Relaxed structures: Ga7N3Sb2As2

In Ga7N3Sb2As2, every Ga atom was replaced by B, Al or In. Each began in the structure of Ga7N3Sb2As2, and the atoms and the lattice relaxed within its symmetry.

Ga7N3Sb2As2 (P1), relaxed in r2SCAN (VASP):
14
Lattice="4.9277 2.8387 3.0699 -4.9289 2.8424 3.0683 0.0026 -5.6634 3.0525" pbc="T T T"
Sb -0.013 0.005 2.6
Ga 4.892 2.697 3.122
Ga 2.477 0.108 3.326
Ga -1.327 2.104 3.338
Ga -1.22 -2.126 3.398
As 2.735 -3.308 5.242
As 1.523 4.027 5.223
Sb -4.264 -0.704 5.252
N 2.046 0.286 5.345
N -1.258 1.675 5.349
N -0.769 -1.881 5.411
Ga 0.72 1.778 5.754
Ga 1.201 -1.474 5.856
Ga -1.806 -0.227 5.892

B7N3Sb2As2 (P1), relaxed in PBEsol (VASP):
14
Lattice="4.1491 2.393 2.596 -4.1427 2.3897 2.5889 0.0003 -4.7426 2.5552" pbc="T T T"
Sb -0.014 0.013 2.151
B 2.086 0.083 2.781
B -1.1 1.791 2.822
B -1.035 -1.772 2.875
As 2.332 -2.72 4.422
Sb -3.569 -0.599 4.433
As 1.248 3.389 4.421
N 1.686 0.253 4.506
N -1.03 1.403 4.501
N -0.647 -1.541 4.568
B 0.574 1.468 4.834
B 1.011 -1.164 4.925
B -1.466 -0.195 4.961
B -0.023 4.643 5.23

Al7N3Sb2As2 (P1), relaxed in PBEsol (VASP):
14
Lattice="4.8176 2.779 3.0366 -4.8252 2.7941 3.0349 0.0092 -5.5356 3.0008" pbc="T T T"
Sb 0.006 0.001 2.631
Al 2.548 0.057 3.399
Al -1.302 2.158 3.4
Al -1.324 -2.119 3.482
As 2.609 -3.302 5.106
Sb -4.215 -0.574 5.113
As 1.581 3.961 5.108
N 1.99 0.271 5.29
N -1.209 1.65 5.294
N -0.756 -1.814 5.37
Al 0.719 1.711 5.57
Al 1.131 -1.422 5.697
Al -1.722 -0.179 5.749
Al -0.053 5.428 6.098

In7N3Sb2As2 (P1), relaxed in PBEsol (VASP):
14
Lattice="5.3099 3.0556 3.2851 -5.333 3.0634 3.315 -0.0048 -6.1084 3.29" pbc="T T T"
Sb -0.007 0.003 2.854
In 5.269 2.933 3.374
In 2.697 0.132 3.583
In -1.488 2.251 3.589
In -1.317 -2.321 3.665
As 2.926 -3.6 5.626
Sb -4.635 -0.737 5.645
As 1.632 4.357 5.603
N 2.21 0.294 5.742
N -0.858 -2.047 5.818
N -1.378 1.807 5.756
In 0.787 1.927 6.168
In 1.273 -1.633 6.277
In -1.991 -0.236 6.342

Al7N3Sb2As2 (P1), held on the lattice of Ga7N3Sb2As2, relaxed in r2SCAN (VASP):
14
Lattice="4.9268 2.8379 3.0701 -4.9281 2.842 3.0684 0.0028 -5.663 3.0535" pbc="T T T"
Sb -0.008 0.004 2.622
Al 2.532 0.07 3.39
Al -1.315 2.162 3.4
Al -1.294 -2.143 3.467
As 2.705 -3.334 5.216
Sb -4.269 -0.658 5.225
As 1.559 4.018 5.195
N -0.767 -1.869 5.432
N 2.026 0.275 5.36
N -1.243 1.663 5.36
Al 0.707 1.735 5.696
Al 1.17 -1.446 5.815
Al -1.754 -0.22 5.855
Al -0.04 5.536 6.152

Al7N3Sb2As2 (P1), held on the lattice of Ga7N3Sb2As2, relaxed in PBEsol (VASP):
14
Lattice="4.9059 2.8251 3.0567 -4.9135 2.8309 3.0635 0.0012 -5.6373 3.0427" pbc="T T T"
Sb -0.001 0.002 2.646
Al 2.561 0.054 3.41
Al -1.317 2.18 3.415
Al -1.328 -2.144 3.491
As 2.666 -3.348 5.177
Sb -4.278 -0.623 5.19
As 1.58 4.006 5.165
N 2.02 0.267 5.343
N -1.238 1.661 5.345
N -0.774 -1.857 5.419
Al 0.714 1.722 5.642
Al 1.148 -1.447 5.77
Al -1.752 -0.203 5.816
Al -0.051 5.511 6.14
